Relaxed structures: SiO2

The amount of Ag in SiO2 was varied, by putting it in place of one Si atom (site 1 of 2) in cells of 30 and 15 atoms. In each cell the atoms and the lattice relaxed.

Ag substituting for Si (site 1 of 2) in SiO2 (I-4m2), 10% Ag, spin-polarized, relaxed in PBEsol (VASP):
{"group": "C222", "cell": {"a": 9.342, "b": 12.764, "c": 10.656}, "sites": [["Ag", "2a", 0, 0, 0], ["O", "4g", 0, 0.2875, 0], ["O", "4h", 0, 0.2469, 0.5], ["O", "4k", 0.25, 0.25, 0.104], ["O", "4k", 0.25, 0.25, 0.3898], ["O", "8l", 0.0229, 0.2815, 0.2498], ["O", "8l", 0.0322, 0.1066, 0.1288], ["O", "8l", 0.1009, 0.4259, 0.4129], ["Si", "2c", 0, 0.5, 0.5], ["Si", "8l", 0.0783, 0.2304, 0.1184], ["Si", "8l", 0.0931, 0.3002, 0.3877]]}

Ag substituting for Si (site 1 of 2) in SiO2 (I-4m2), 20% Ag, spin-polarized, relaxed in PBEsol (VASP):
{"group": "I-4m2", "cell": {"a": 7.212, "c": 13.959}, "sites": [["Ag", "2a", 0, 0, 0], ["O", "4e", 0, 0, 0.2632], ["O", "8h", 0.1847, 0.3153, 0.75], ["O", "8i", 0, 0.1994, 0.9015], ["Si", "8i", 0, 0.2055, 0.7844]]}
